Relaxed structures: KInI3

In KInI3, a fraction x of the I atoms was replaced by Br. Every composition used one cell of 10 atoms with 6 of these sites, and the atoms and the lattice relaxed.

KInI3 (R3), relaxed in r2SCAN+D3(BJ):
{"group": "R3", "cell": {"a": 8.459, "c": 21.024}, "sites": [["I", "9b", 0.0211, 0.6072, 0.4472], ["I", "9b", 0.0785, 0.3627, 0.2852], ["In", "3a", 0, 0, 0.2068], ["In", "3a", 0, 0, 0.7023], ["K", "3a", 0, 0, 0.4876], ["K", "3a", 0, 0, 0.9984]]}

KInI3 (R3), relaxed in HISS+SOC:
{"group": "R3", "cell": {"a": 8.507, "c": 21.618}, "sites": [["I", "9b", 0.0346, 0.4162, 0.0467], ["I", "9b", 0.0829, 0.725, 0.8895], ["In", "3a", 0, 0, 0.2978], ["In", "3a", 0, 0, 0.7919], ["K", "3a", 0, 0, 0.0002], ["K", "3a", 0, 0, 0.5092]]}

K2In2I5Br (P1), relaxed in PBEsol:
10
Lattice="4.2623 2.2985 6.9642 -4.1584 2.2325 6.9262 -0.0059 -4.7785 7.0295" pbc="T T T"
In 0.061 -0.112 6.197
K -4.115 2.214 6.906
I -0.779 2.141 7.912
I -1.541 -1.854 7.952
I 2.349 -0.469 8.025
K -0.156 -0.106 10.761
I 2.009 2.629 11.426
I 1.676 -3.124 11.566
Br -3.341 -0.092 11.714
In 0.11 -0.087 16.676

K2In2I5Br (P1), relaxed in r2SCAN:
10
Lattice="4.3343 2.34 7.1215 -4.2063 2.2721 7.0692 0.0046 -4.829 7.17" pbc="T T T"
In 0.073 -0.11 6.344
I -1.481 -1.897 8.129
I -0.824 2.151 8.075
I 2.4 -0.408 8.175
K -0.148 -0.084 10.961
I 2.065 2.614 11.737
I 1.655 -3.114 11.851
Br -3.326 -0.021 11.999
In 0.124 -0.072 16.986
K 0.179 -0.232 21.255

K2In2I5Br (P1), relaxed in r2SCAN+D3(BJ):
10
Lattice="4.311 2.3219 6.9813 -4.1892 2.251 6.9345 -0.0012 -4.791 7.0321" pbc="T T T"
In 0.067 -0.102 6.217
I -0.837 2.146 7.925
I -1.482 -1.897 7.981
I 2.393 -0.402 8.027
K -0.154 -0.086 10.799
I 2.047 2.584 11.464
I 1.637 -3.078 11.587
Br -3.313 -0.036 11.738
K 0.166 4.543 13.83
In 0.129 -0.059 16.68

K2In2I5Br (P1), relaxed in HISS+SOC:
10
Lattice="4.3282 2.3458 7.1715 -4.1997 2.2776 7.1183 0.0049 -4.8395 7.2195" pbc="T T T"
In 0.077 -0.116 6.383
I -0.817 2.128 8.115
I -1.454 -1.879 8.17
I 2.373 -0.39 8.212
K -0.142 -0.084 11.022
I 2.075 2.612 11.863
I 1.633 -3.136 11.964
Br -3.315 0.003 12.113
In 0.115 -0.088 17.074
K 0.177 -0.219 21.401

KInIBr2 (P1), relaxed in PBEsol (doubtful: the result may have an error that comes from the set-up or the analysis):
10
Lattice="4.2358 2.1124 6.8475 -3.943 2.2902 6.6151 0.2997 -4.5963 6.7966" pbc="T T T"
In 0.188 -0.037 6.016
K 0.435 -4.412 6.903
Br -1.248 -1.744 7.596
I 2.502 -0.581 7.721
Br -0.664 1.903 7.747
K 0.122 -0.296 10.355
Br -3.036 0.148 11.075
I 2.167 2.603 11.135
Br 1.999 -2.843 11.473
In 0.446 -0.193 16.074

KInIBr2 (P1), relaxed in r2SCAN (doubtful: the result may have an error that comes from the set-up or the analysis):
10
Lattice="4.2931 2.1261 6.9784 -4.0038 2.3373 6.7363 0.3272 -4.6189 6.9098" pbc="T T T"
In 0.195 -0.023 6.134
Br -1.221 -1.763 7.705
I 2.527 -0.541 7.868
Br -0.698 1.91 7.874
K 0.121 -0.299 10.52
Br -3.034 0.239 11.3
I 2.204 2.596 11.381
Br 2.009 -2.821 11.721
K -3.522 -2.096 13.71
In 0.459 -0.169 16.34

KInIBr2 (P1), relaxed in r2SCAN+D3(BJ) (doubtful: the result may have an error that comes from the set-up or the analysis):
10
Lattice="4.2596 2.0746 6.8802 -3.9894 2.3428 6.6327 0.3657 -4.5695 6.8063" pbc="T T T"
In 0.196 -0.022 6.037
Br -1.222 -1.776 7.562
I 2.529 -0.581 7.748
Br -0.712 1.874 7.796
K 0.129 -0.308 10.386
Br -3.006 0.283 11.068
I 2.191 2.573 11.18
Br 2.047 -2.742 11.574
K -3.438 -2.039 13.532
In 0.465 -0.159 16.116

KInIBr2 (P1), relaxed in HISS+SOC (doubtful: the result may have an error that comes from the set-up or the analysis):
10
Lattice="4.3012 2.1664 7.0276 -3.99 2.3149 6.7909 0.2855 -4.6354 6.9629" pbc="T T T"
In 0.192 -0.022 6.183
Br -1.189 -1.739 7.785
I 2.498 -0.468 7.923
Br -0.692 1.919 7.878
K 0.118 -0.282 10.589
Br -3.023 0.209 11.462
I 2.21 2.576 11.513
Br 1.933 -2.878 11.787
K -3.574 -2.142 13.794
In 0.452 -0.173 16.437

K2In2IBr5 (P1), relaxed in r2SCAN:
10
Lattice="3.9375 2.2833 6.6934 -4.14 2.2426 6.8269 -0.1365 -4.6476 6.8016" pbc="T T T"
In -0.075 -0.01 6.021
I -1.642 -1.852 7.701
Br 2.032 -0.28 7.747
Br -0.919 2.016 7.683
K -0.144 -0.002 10.437
Br 1.693 2.675 11.156
Br 1.239 -2.938 11.355
Br -3.361 0.114 11.413
K -0.111 4.361 13.452
In -0.409 -0.096 16.128

K2In2IBr5 (P1), relaxed in r2SCAN+D3(BJ):
10
Lattice="3.914 2.2647 6.5236 -4.1375 2.2228 6.6672 -0.1478 -4.6408 6.6469" pbc="T T T"
In -0.088 -0.019 5.867
I -1.662 -1.867 7.51
Br -0.94 2.001 7.51
Br 2.011 -0.27 7.59
K -0.154 -0.024 10.25
Br 1.673 2.647 10.826
Br 1.218 -2.95 11.044
Br -3.347 0.09 11.115
K -0.133 4.315 13.156
In -0.438 -0.111 15.76

K2In2IBr5 (P1), relaxed in HISS+SOC:
10
Lattice="3.9303 2.2877 6.7879 -4.1212 2.2542 6.914 -0.1244 -4.6435 6.8861" pbc="T T T"
In -0.063 -0.001 6.101
I -1.591 -1.835 7.796
Br 2.026 -0.276 7.812
Br -0.909 1.991 7.77
K -0.135 0.011 10.539
Br 1.698 2.669 11.368
Br 1.228 -2.923 11.545
Br -3.349 0.159 11.589
K -0.105 4.386 13.616
In -0.382 -0.087 16.312

KInBr3 (R3), relaxed in r2SCAN+D3(BJ):
{"group": "R3", "cell": {"a": 7.929, "c": 19.559}, "sites": [["Br", "9b", 0.0277, 0.612, 0.4456], ["Br", "9b", 0.0818, 0.3731, 0.2865], ["In", "3a", 0, 0, 0.2097], ["In", "3a", 0, 0, 0.7031], ["K", "3a", 0, 0, 0.4859], ["K", "3a", 0, 0, 0.9975]]}

KInBr3 (R3), relaxed in HISS+SOC:
{"group": "R3", "cell": {"a": 7.93, "c": 20.336}, "sites": [["Br", "9b", 0.0303, 0.6142, 0.4411], ["Br", "9b", 0.0848, 0.376, 0.2882], ["In", "3a", 0, 0, 0.2106], ["In", "3a", 0, 0, 0.7023], ["K", "3a", 0, 0, 0.0006], ["K", "3a", 0, 0, 0.491]]}
